Relaxed structures: Cu3PSe4

In Cu3PSe4, one P atom in 4 was replaced by C or Te. All runs used one cell of 32 atoms, in which the atoms and the lattice relaxed.

C substituting for P in Cu3PSe4 (Pmn21), 1 in 4, relaxed in r2SCAN:
32
Lattice="0 6.6044 6.3252 0 -6.6169 6.3382 7.5739 0.0062 -6.3317" pbc="T T T"
Se 3.774 0.976 -0.759
Se 5.618 -2.259 -0.721
P 3.787 -1.143 0.039
Cu 5.717 2.122 0.012
Cu 5.679 -4.5 0.182
Se 3.826 -1.202 2.312
Se 3.747 5.409 2.305
Se 5.717 2.253 2.401
Se 5.915 -4.498 2.529
Se 0 -0.754 2.49
Se 1.658 2.113 2.523
Cu 3.845 -5.574 3.177
Cu 5.773 -2.225 3.24
Cu 1.822 -2.086 3.234
Cu 3.728 1.036 3.171
C 0 1.138 3.197
Cu 1.801 4.385 3.234
Cu 5.752 4.525 3.228
Se 0 1.154 5.233
Se 0 -5.429 5.436
Se 1.956 -2.265 5.611
Se 5.662 -2.215 5.621
Se 3.8 0.97 5.573
Se 1.912 4.396 5.614
Cu 0 -0.985 6.264
Cu 1.857 2.115 6.344
P 3.786 -1.149 6.37
Cu 0 5.635 6.448
Cu 1.895 -4.506 6.514
Se 0 -0.959 8.666
Se 1.857 2.247 8.733
P 0 1.149 9.493

C substituting for P in Cu3PSe4 (Pmn21), 1 in 4, relaxed in PBEsol:
32
Lattice="0 6.5524 6.2767 0 -6.5662 6.2911 7.5095 0.0069 -6.2839" pbc="T T T"
Se 3.741 0.993 -0.77
Se 5.588 -2.259 -0.719
P 3.756 -1.129 0.038
Cu 5.664 2.105 0.013
Cu 5.625 -4.467 0.186
Se 3.798 -1.193 2.32
Se 3.712 5.367 2.312
Se 5.649 2.25 2.373
Se 5.859 -4.459 2.515
Se 0 -0.756 2.469
Se 1.651 2.1 2.508
Cu 3.805 -5.53 3.144
Cu 3.705 1.029 3.137
Cu 5.732 -2.205 3.222
Cu 1.808 -2.073 3.214
C 0 1.126 3.174
Cu 1.778 4.354 3.215
Cu 5.702 4.486 3.207
Se 0 1.141 5.203
Se 0 -5.385 5.418
Se 3.768 0.986 5.514
Se 1.921 -2.265 5.565
Se 5.635 -2.208 5.576
Se 1.874 4.352 5.569
Cu 0 -0.987 6.205
P 3.753 -1.136 6.322
Cu 1.845 2.098 6.297
Cu 0 5.593 6.396
Cu 1.885 -4.474 6.47
Se 0 -0.972 8.58
Se 1.861 2.243 8.657
P 0 1.137 9.419

Te substituting for P in Cu3PSe4 (Pmn21), 1 in 4, relaxed in r2SCAN:
32
Lattice="0 6.7282 6.438 0 -6.735 6.4451 7.777 0.0034 -6.4416" pbc="T T T"
Se 5.794 -2.204 -0.759
Se 3.917 0.984 -0.793
Cu 5.777 -4.5 -0.001
P 3.891 -1.142 0.005
Cu 5.767 2.21 0.169
Se 5.601 -4.311 2.349
Se 0 -1.346 2.289
Se 3.831 -1.16 2.298
Se 2.176 2.421 2.345
Se 3.946 5.572 2.294
Se 5.87 2.19 2.557
Cu 3.902 -5.7 3.249
Cu 3.875 1.031 3.246
Te 0 1.114 3.246
Cu 1.939 -2.238 3.292
Cu 5.77 -2.134 3.281
Cu 5.838 4.494 3.288
Cu 2.007 4.598 3.277
Se 0 -5.546 5.583
Se 3.861 0.981 5.648
Se 5.719 -2.284 5.674
Se 1.983 -2.207 5.683
Se 2.058 4.448 5.671
Se 0 1.231 5.899
Cu 2 -4.503 6.441
P 3.886 -1.146 6.447
Cu 0 5.63 6.368
Cu 0 -1.042 6.57
Cu 2.011 2.207 6.61
Se 0 -1.036 8.988
Se 1.907 2.187 8.998
P 0 1.134 9.718

Te substituting for P in Cu3PSe4 (Pmn21), 1 in 4, relaxed in PBEsol:
32
Lattice="0 6.6718 6.3916 0 -6.6812 6.4015 7.7058 0.0047 -6.3966" pbc="T T T"
Se 5.766 -2.192 -0.762
Se 3.885 1.011 -0.795
Cu 5.727 -4.461 -0.016
P 3.854 -1.128 0.007
Cu 5.707 2.198 0.177
Se 5.532 -4.262 2.313
Se 0 -1.362 2.251
Se 3.795 -1.153 2.311
Se 2.174 2.414 2.308
Se 3.91 5.524 2.306
Se 5.778 2.181 2.539
Cu 3.884 -5.665 3.241
Cu 3.821 1.012 3.236
Te 0 1.107 3.221
Cu 1.92 -2.22 3.27
Cu 5.724 -2.116 3.267
Cu 5.786 4.457 3.265
Cu 1.982 4.56 3.262
Se 0 -5.509 5.565
Se 5.692 -2.282 5.627
Se 1.939 -2.197 5.635
Se 3.82 1.006 5.602
Se 2.014 4.395 5.622
Se 0 1.219 5.886
Cu 0 5.574 6.307
Cu 1.979 -4.466 6.381
P 3.852 -1.133 6.404
Cu 0 -1.045 6.526
Cu 1.999 2.193 6.574
Se 0 -1.058 8.914
Se 1.928 2.176 8.936
P 0 1.127 9.641
